Relaxed structures: K3SbO4

Biaxial strain was applied to K3SbO4 in the (001) plane. Positive strain is tensile. The atoms and the rest of the lattice relaxed, so that the only stress is the imposed one.

K3SbO4 (P-43n), relaxed in HSE06 (VASP):
{"group": "P-43n", "cell": {"a": 6.945}, "sites": [["K", "6c", 0, 0.25, 0.5], ["O", "8e", 0.1569, 0.1569, 0.1569], ["Sb", "2a", 0, 0, 0]]}

K3SbO4 (P-43n), relaxed in PBEsol (VASP):
{"group": "P-43n", "cell": {"a": 6.891}, "sites": [["K", "6c", 0, 0.25, 0.5], ["O", "8e", 0.1596, 0.1596, 0.1596], ["Sb", "2a", 0, 0, 0]]}

K3SbO4 (P-43n), -1.5% biaxial strain in the (001) plane, relaxed in HSE06 (VASP):
{"group": "P-42c", "cell": {"a": 6.841, "c": 7.001}, "sites": [["K", "2e", 0, 0, 0], ["K", "4h", 0.2484, 0.5, 0.75], ["O", "8n", 0.1591, 0.342, 0.0934], ["Sb", "2d", 0, 0.5, 0.25]]}

K3SbO4 (P-43n), -1.5% biaxial strain in the (001) plane, relaxed in PBEsol (VASP):
{"group": "P-42c", "cell": {"a": 6.787, "c": 6.947}, "sites": [["K", "2e", 0, 0, 0], ["K", "4h", 0.2483, 0.5, 0.75], ["O", "8n", 0.1618, 0.3395, 0.0904], ["Sb", "2d", 0, 0.5, 0.25]]}

K3SbO4 (P-43n), -1.5% biaxial strain in the (001) plane, relaxed in r2SCAN (VASP):
{"group": "P-42c", "cell": {"a": 6.798, "c": 6.958}, "sites": [["K", "2e", 0, 0, 0], ["K", "4h", 0.2481, 0.5, 0.75], ["O", "8n", 0.1605, 0.3407, 0.0916], ["Sb", "2d", 0, 0.5, 0.25]]}

K3SbO4 (P-43n), -3% biaxial strain in the (001) plane, relaxed in HSE06 (VASP):
{"group": "P-42c", "cell": {"a": 6.737, "c": 7.064}, "sites": [["K", "2e", 0, 0, 0], ["K", "4h", 0.2465, 0.5, 0.75], ["O", "8n", 0.1613, 0.3411, 0.0936], ["Sb", "2d", 0, 0.5, 0.25]]}

K3SbO4 (P-43n), -3% biaxial strain in the (001) plane, relaxed in PBEsol (VASP):
{"group": "P-42c", "cell": {"a": 6.684, "c": 7.009}, "sites": [["K", "2e", 0, 0, 0], ["K", "4h", 0.2463, 0.5, 0.75], ["O", "8n", 0.1639, 0.339, 0.0903], ["Sb", "2d", 0, 0.5, 0.25]]}

K3SbO4 (P-43n), -3% biaxial strain in the (001) plane, relaxed in r2SCAN (VASP):
{"group": "P-42c", "cell": {"a": 6.694, "c": 7.019}, "sites": [["K", "2e", 0, 0, 0], ["K", "4h", 0.2459, 0.5, 0.75], ["O", "8n", 0.1626, 0.3402, 0.0915], ["Sb", "2d", 0, 0.5, 0.25]]}

K3SbO4 (P-43n), -4.5% biaxial strain in the (001) plane, relaxed in HSE06 (VASP):
{"group": "P-42c", "cell": {"a": 6.632, "c": 7.132}, "sites": [["K", "2e", 0, 0, 0], ["K", "4h", 0.2443, 0.5, 0.75], ["O", "8n", 0.1635, 0.3405, 0.0937], ["Sb", "2d", 0, 0.5, 0.25]]}

K3SbO4 (P-43n), -4.5% biaxial strain in the (001) plane, relaxed in PBEsol (VASP):
{"group": "P-42c", "cell": {"a": 6.58, "c": 7.076}, "sites": [["K", "2e", 0, 0, 0], ["K", "4h", 0.244, 0.5, 0.75], ["O", "8n", 0.1661, 0.3387, 0.0902], ["Sb", "2d", 0, 0.5, 0.25]]}

K3SbO4 (P-43n), -4.5% biaxial strain in the (001) plane, relaxed in r2SCAN (VASP):
{"group": "P-42c", "cell": {"a": 6.591, "c": 7.084}, "sites": [["K", "2e", 0, 0, 0], ["K", "4h", 0.2434, 0.5, 0.75], ["O", "8n", 0.1648, 0.3399, 0.0913], ["Sb", "2d", 0, 0.5, 0.25]]}

K3SbO4 (P-43n), -4.5% biaxial strain in the (001) plane, other dimensions held, relaxed in HSE06 (VASP):
{"group": "P-42c", "cell": {"a": 6.632, "c": 6.945}, "sites": [["K", "2e", 0, 0, 0], ["K", "4h", 0.2456, 0.5, 0.75], ["O", "8n", 0.1632, 0.3396, 0.0908], ["Sb", "2d", 0, 0.5, 0.25]]}

K3SbO4 (P-43n), -4.5% biaxial strain in the (001) plane, other dimensions held, relaxed in PBEsol (VASP):
{"group": "P-42c", "cell": {"a": 6.58, "c": 6.891}, "sites": [["K", "2e", 0, 0, 0], ["K", "4h", 0.2454, 0.5, 0.75], ["O", "8n", 0.1659, 0.3374, 0.0876], ["Sb", "2d", 0, 0.5, 0.25]]}

K3SbO4 (P-43n), -4.5% biaxial strain in the (001) plane, other dimensions held, relaxed in r2SCAN (VASP):
{"group": "P-42c", "cell": {"a": 6.591, "c": 6.901}, "sites": [["K", "2e", 0, 0, 0], ["K", "4h", 0.2449, 0.5, 0.75], ["O", "8n", 0.1647, 0.3386, 0.0888], ["Sb", "2d", 0, 0.5, 0.25]]}
